Relaxed structures: Si2GeSn

In Si2GeSn, one Sn atom in 7 was replaced by Mg, Ga or As. All runs used one cell of 28 atoms, in which the atoms and the lattice relaxed.

Si2GeSn (R3m), relaxed in LAK (VASP):
{"group": "R3m", "cell": {"a": 4.144, "c": 20.376}, "sites": [["Ge", "3a", 0, 0, 0.7506], ["Si", "3a", 0, 0, 0.3795], ["Si", "3a", 0, 0, 0.8699], ["Sn", "3a", 0, 0, 0.25]]}

Mg substituting for Sn in Si2GeSn (R3m), 1 in 7, relaxed in r2SCAN (VASP):
{"group": "R3", "cell": {"a": 10.711, "c": 20.359}, "sites": [["Ge", "3a", 0, 0, 0.1076], ["Ge", "9b", 0.0487, 0.8093, 0.7752], ["Ge", "9b", 0.1438, 0.4294, 0.1044], ["Mg", "3a", 0, 0, 0.5971], ["Si", "3a", 0, 0, 0.4731], ["Si", "3a", 0, 0, 0.9886], ["Si", "9b", 0.0444, 0.8172, 0.6582], ["Si", "9b", 0.0498, 0.8101, 0.1453], ["Si", "9b", 0.1423, 0.4241, 0.9865], ["Si", "9b", 0.1427, 0.4267, 0.478], ["Sn", "9b", 0.0519, 0.8088, 0.2738], ["Sn", "9b", 0.1456, 0.4231, 0.6064]]}

Mg substituting for Sn in Si2GeSn (R3m), 1 in 7, relaxed in PBEsol (Quantum ESPRESSO):
{"group": "R3", "cell": {"a": 10.666, "c": 20.362}, "sites": [["Ge", "3a", 0, 0, 0.3206], ["Ge", "9b", 0.0477, 0.2383, 0.9914], ["Ge", "9b", 0.1428, 0.7154, 0.3192], ["Mg", "3a", 0, 0, 0.8351], ["Si", "3a", 0, 0, 0.4396], ["Si", "3a", 0, 0, 0.9583], ["Si", "9b", 0.0496, 0.2402, 0.6167], ["Si", "9b", 0.0528, 0.2441, 0.1091], ["Si", "9b", 0.1435, 0.7168, 0.9496], ["Si", "9b", 0.1543, 0.7093, 0.4361], ["Sn", "9b", 0.0591, 0.2452, 0.4886], ["Sn", "9b", 0.1418, 0.7198, 0.8213]]}

Mg substituting for Sn in Si2GeSn (R3m), 1 in 7, relaxed in LAK (VASP):
{"group": "R3", "cell": {"a": 10.877, "c": 20.586}, "sites": [["Ge", "3a", 0, 0, 0.1073], ["Ge", "9b", 0.0483, 0.8093, 0.7744], ["Ge", "9b", 0.1444, 0.4303, 0.1049], ["Mg", "3a", 0, 0, 0.5996], ["Si", "3a", 0, 0, 0.4754], ["Si", "3a", 0, 0, 0.9884], ["Si", "9b", 0.0451, 0.8157, 0.6571], ["Si", "9b", 0.0494, 0.8099, 0.145], ["Si", "9b", 0.1425, 0.4255, 0.9868], ["Si", "9b", 0.1426, 0.427, 0.4778], ["Sn", "9b", 0.0511, 0.8088, 0.2738], ["Sn", "9b", 0.1445, 0.424, 0.6067]]}

Ga substituting for Sn in Si2GeSn (R3m), 1 in 7, relaxed in r2SCAN (VASP):
{"group": "R3", "cell": {"a": 10.725, "c": 20.025}, "sites": [["Ga", "3a", 0, 0, 0.6056], ["Ge", "3a", 0, 0, 0.1072], ["Ge", "9b", 0.047, 0.81, 0.7721], ["Ge", "9b", 0.1448, 0.4314, 0.108], ["Si", "3a", 0, 0, 0.4842], ["Si", "3a", 0, 0, 0.9876], ["Si", "9b", 0.044, 0.8211, 0.6521], ["Si", "9b", 0.0475, 0.8087, 0.1435], ["Si", "9b", 0.1427, 0.4289, 0.4775], ["Si", "9b", 0.1439, 0.4286, 0.9881], ["Sn", "9b", 0.0491, 0.8073, 0.2733], ["Sn", "9b", 0.1434, 0.4251, 0.6072]]}

Ga substituting for Sn in Si2GeSn (R3m), 1 in 7, relaxed in PBEsol (Quantum ESPRESSO):
{"group": "R3", "cell": {"a": 10.702, "c": 19.993}, "sites": [["Ga", "3a", 0, 0, 0.8234], ["Ge", "3a", 0, 0, 0.3212], ["Ge", "9b", 0.0466, 0.2351, 0.9871], ["Ge", "9b", 0.1433, 0.7137, 0.323], ["Si", "3a", 0, 0, 0.4408], ["Si", "3a", 0, 0, 0.9445], ["Si", "9b", 0.0471, 0.2378, 0.6178], ["Si", "9b", 0.0486, 0.2382, 0.1071], ["Si", "9b", 0.1421, 0.7143, 0.9518], ["Si", "9b", 0.1549, 0.7104, 0.443], ["Sn", "9b", 0.0521, 0.2418, 0.4881], ["Sn", "9b", 0.1404, 0.7157, 0.8221]]}

Ga substituting for Sn in Si2GeSn (R3m), 1 in 7, relaxed in LAK (VASP):
{"group": "R3", "cell": {"a": 10.885, "c": 20.293}, "sites": [["Ga", "3a", 0, 0, 0.6061], ["Ge", "3a", 0, 0, 0.107], ["Ge", "9b", 0.0472, 0.8102, 0.7719], ["Ge", "9b", 0.1448, 0.4312, 0.1078], ["Si", "3a", 0, 0, 0.4839], ["Si", "3a", 0, 0, 0.9875], ["Si", "9b", 0.0444, 0.8205, 0.652], ["Si", "9b", 0.0474, 0.8087, 0.1436], ["Si", "9b", 0.1427, 0.4288, 0.4775], ["Si", "9b", 0.1439, 0.4286, 0.988], ["Sn", "9b", 0.0491, 0.8075, 0.2736], ["Sn", "9b", 0.1432, 0.4253, 0.6074]]}

As substituting for Sn in Si2GeSn (R3m), 1 in 7, relaxed in r2SCAN (VASP):
{"group": "R3", "cell": {"a": 10.778, "c": 20.02}, "sites": [["As", "3a", 0, 0, 0.6077], ["Ge", "3a", 0, 0, 0.1069], ["Ge", "9b", 0.046, 0.8122, 0.7731], ["Ge", "9b", 0.1433, 0.4282, 0.1091], ["Si", "3a", 0, 0, 0.4823], ["Si", "3a", 0, 0, 0.9876], ["Si", "9b", 0.044, 0.8177, 0.6523], ["Si", "9b", 0.0456, 0.8081, 0.1422], ["Si", "9b", 0.142, 0.4286, 0.4776], ["Si", "9b", 0.1476, 0.4285, 0.9886], ["Sn", "9b", 0.053, 0.8121, 0.2719], ["Sn", "9b", 0.1411, 0.4257, 0.6071]]}

As substituting for Sn in Si2GeSn (R3m), 1 in 7, relaxed in PBEsol (Quantum ESPRESSO):
{"group": "R3", "cell": {"a": 10.754, "c": 19.995}, "sites": [["As", "3a", 0, 0, 0.3926], ["Ge", "3a", 0, 0, 0.8931], ["Ge", "9b", 0.0483, 0.2382, 0.5574], ["Ge", "9b", 0.1455, 0.7125, 0.8935], ["Si", "3a", 0, 0, 0.0124], ["Si", "3a", 0, 0, 0.5174], ["Si", "9b", 0.0467, 0.2382, 0.189], ["Si", "9b", 0.0529, 0.2381, 0.6779], ["Si", "9b", 0.1413, 0.7121, 0.5247], ["Si", "9b", 0.151, 0.7104, 0.0143], ["Sn", "9b", 0.049, 0.2412, 0.0596], ["Sn", "9b", 0.1457, 0.7201, 0.3951]]}

As substituting for Sn in Si2GeSn (R3m), 1 in 7, relaxed in LAK (VASP):
{"group": "R3", "cell": {"a": 10.924, "c": 20.344}, "sites": [["As", "3a", 0, 0, 0.3917], ["Ge", "3a", 0, 0, 0.8935], ["Ge", "9b", 0.0484, 0.2387, 0.5582], ["Ge", "9b", 0.1454, 0.713, 0.894], ["Si", "3a", 0, 0, 0.0126], ["Si", "3a", 0, 0, 0.5176], ["Si", "9b", 0.047, 0.238, 0.1891], ["Si", "9b", 0.0524, 0.2385, 0.6781], ["Si", "9b", 0.1418, 0.7127, 0.524], ["Si", "9b", 0.1516, 0.7109, 0.0143], ["Sn", "9b", 0.0487, 0.2409, 0.0596], ["Sn", "9b", 0.1454, 0.7196, 0.3942]]}
